Relaxed structures: Ga7N5P2

A uniaxial stress strained Ga7N5P2 along [001]. Positive strain is tensile. Indices refer to the conventional cell of the ordered crystal (I-4m2). The atoms and the rest of the lattice relaxed, so that the only stress is the imposed one.

Ga7N5P2 (I-4m2), -2% uniaxial strain along [001], relaxed in r2SCAN (VASP):
{"group": "I-4m2", "cell": {"a": 3.419, "c": 32.38}, "sites": [["Ga", "2a", 0, 0, 0], ["Ga", "4e", 0, 0, 0.1264], ["Ga", "4e", 0, 0, 0.2826], ["Ga", "4e", 0, 0, 0.4375], ["N", "2d", 0, 0.5, 0.75], ["N", "4f", 0, 0.5, 0.0313], ["N", "4f", 0, 0.5, 0.5938], ["P", "4f", 0, 0.5, 0.1719]]}

Ga7N5P2 (I-4m2), -2% uniaxial strain along [001], relaxed in PBEsol (VASP):
{"group": "I-4m2", "cell": {"a": 3.407, "c": 32.405}, "sites": [["Ga", "2b", 0, 0, 0.5], ["Ga", "4e", 0, 0, 0.0626], ["Ga", "4e", 0, 0, 0.2176], ["Ga", "4e", 0, 0, 0.3737], ["N", "2c", 0, 0.5, 0.25], ["N", "4f", 0, 0.5, 0.0938], ["N", "4f", 0, 0.5, 0.5313], ["P", "4f", 0, 0.5, 0.6719]]}

Ga7N5P2 (I-4m2), -1% uniaxial strain along [001], relaxed in r2SCAN (VASP):
{"group": "I-4m2", "cell": {"a": 3.407, "c": 32.71}, "sites": [["Ga", "2b", 0, 0, 0.5], ["Ga", "4e", 0, 0, 0.0628], ["Ga", "4e", 0, 0, 0.2174], ["Ga", "4e", 0, 0, 0.3733], ["N", "2c", 0, 0.5, 0.25], ["N", "4f", 0, 0.5, 0.0941], ["N", "4f", 0, 0.5, 0.5314], ["P", "4f", 0, 0.5, 0.6721]]}

Ga7N5P2 (I-4m2), -1% uniaxial strain along [001], relaxed in PBEsol (VASP):
{"group": "I-4m2", "cell": {"a": 3.395, "c": 32.736}, "sites": [["Ga", "2b", 0, 0, 0.5], ["Ga", "4e", 0, 0, 0.0627], ["Ga", "4e", 0, 0, 0.2176], ["Ga", "4e", 0, 0, 0.3735], ["N", "2c", 0, 0.5, 0.25], ["N", "4f", 0, 0.5, 0.0941], ["N", "4f", 0, 0.5, 0.5314], ["P", "4f", 0, 0.5, 0.672]]}

Ga7N5P2 (I-4m2), +1% uniaxial strain along [001], relaxed in r2SCAN (VASP):
{"group": "I-4m2", "cell": {"a": 3.385, "c": 33.371}, "sites": [["Ga", "2b", 0, 0, 0.5], ["Ga", "4e", 0, 0, 0.063], ["Ga", "4e", 0, 0, 0.2174], ["Ga", "4e", 0, 0, 0.3728], ["N", "2c", 0, 0.5, 0.25], ["N", "4f", 0, 0.5, 0.0946], ["N", "4f", 0, 0.5, 0.5315], ["P", "4f", 0, 0.5, 0.6723]]}

Ga7N5P2 (I-4m2), +1% uniaxial strain along [001], relaxed in PBEsol (VASP):
{"group": "I-4m2", "cell": {"a": 3.372, "c": 33.397}, "sites": [["Ga", "2b", 0, 0, 0.5], ["Ga", "4e", 0, 0, 0.063], ["Ga", "4e", 0, 0, 0.2176], ["Ga", "4e", 0, 0, 0.3731], ["N", "2c", 0, 0.5, 0.25], ["N", "4f", 0, 0.5, 0.0945], ["N", "4f", 0, 0.5, 0.5315], ["P", "4f", 0, 0.5, 0.6722]]}

Ga7N5P2 (I-4m2), +2% uniaxial strain along [001], relaxed in r2SCAN (VASP):
{"group": "I-4m2", "cell": {"a": 3.374, "c": 33.702}, "sites": [["Ga", "2a", 0, 0, 0], ["Ga", "4e", 0, 0, 0.1274], ["Ga", "4e", 0, 0, 0.2826], ["Ga", "4e", 0, 0, 0.4368], ["N", "2d", 0, 0.5, 0.75], ["N", "4f", 0, 0.5, 0.0316], ["N", "4f", 0, 0.5, 0.5948], ["P", "4f", 0, 0.5, 0.1724]]}

Ga7N5P2 (I-4m2), +2% uniaxial strain along [001], relaxed in PBEsol (VASP):
{"group": "I-4m2", "cell": {"a": 3.36, "c": 33.728}, "sites": [["Ga", "2b", 0, 0, 0.5], ["Ga", "4e", 0, 0, 0.0631], ["Ga", "4e", 0, 0, 0.2176], ["Ga", "4e", 0, 0, 0.373], ["N", "2c", 0, 0.5, 0.25], ["N", "4f", 0, 0.5, 0.0947], ["N", "4f", 0, 0.5, 0.5316], ["P", "4f", 0, 0.5, 0.6723]]}

Ga7N5P2 (I-4m2), +2% uniaxial strain along [001], other dimensions held, relaxed in r2SCAN (VASP):
{"group": "I-4m2", "cell": {"a": 3.396, "c": 33.702}, "sites": [["Ga", "2b", 0, 0, 0.5], ["Ga", "4e", 0, 0, 0.0631], ["Ga", "4e", 0, 0, 0.2173], ["Ga", "4e", 0, 0, 0.3727], ["N", "2c", 0, 0.5, 0.25], ["N", "4f", 0, 0.5, 0.0947], ["N", "4f", 0, 0.5, 0.5316], ["P", "4f", 0, 0.5, 0.6723]]}

Ga7N5P2 (I-4m2), +2% uniaxial strain along [001], other dimensions held, relaxed in PBEsol (VASP):
{"group": "I-4m2", "cell": {"a": 3.383, "c": 33.728}, "sites": [["Ga", "2a", 0, 0, 0], ["Ga", "4e", 0, 0, 0.127], ["Ga", "4e", 0, 0, 0.2824], ["Ga", "4e", 0, 0, 0.437], ["N", "2d", 0, 0.5, 0.75], ["N", "4f", 0, 0.5, 0.0316], ["N", "4f", 0, 0.5, 0.5946], ["P", "4f", 0, 0.5, 0.1723]]}
